TiNbRu6 (P4/mmm)

This crystal was built from TaNbRu6 (P4/mmm; itself made from NbRu3 by substitution) by replacing Ta by Ti.

Method
Structure relaxed by r2SCAN in the program VASP. Relaxed separately: PBEsol (Quantum ESPRESSO) and the machine-learned potential SevenNet-l3i5.

Computing times, on virtual CPUs of a shared Intel Xeon server
Method | k-points | One run
r2SCAN (VASP) | 10×10×5 | not given
PBEsol (Quantum ESPRESSO) | 10×10×5 | 2.3 min on 8 CPUs
revTPSS (VASP) | 10×10×5 | not given
SevenNet-l3i5 | n/a | under 1 s on 1 CPU
One run is the wall time to compute the 8-atom cell from scratch, at fixed geometry with those k-points, plus any analysis of its bands, orbitals and charges, which differs between methods.

The density of states is a broadened average over interpolated bands, and can be 20% or more from the value at the Fermi level itself.

Structure
The crystal is tetragonal (P4/mmm). Its primitive cell in POSCAR format:
TiNbRu6
1.0
0 2.727 -2.727
0 2.727 2.727
7.6899 0 0
Nb Ru Ti
1 6 1
Direct
0 0 0
0.5 0.5 0
0.5 0 0.2531
0 0.5 0.2531
0.5 0.5 0.5
0.5 0 0.7469
0 0.5 0.7469
0 0 0.5

Stability
At 0 K, SevenNet-l3i5 finds it unstable, with imaginary vibration in a supercell of 32 atoms (down to 43i cm⁻¹).

Properties
Property | r2SCAN | PBEsol | SevenNet-l3i5
Formation energy (eV/atom) | −0.182 | −0.152 | −0.177
Volume per atom (Å³) | 14.30 | 14.01 | 14.67
Bulk modulus (GPa) | n/a | n/a | 260
Density of states at E_F (states/eV per atom) | 1.14 | 1.18 | n/a

It has no band gap in r2SCAN, and the states at the Fermi level are mainly Ru d.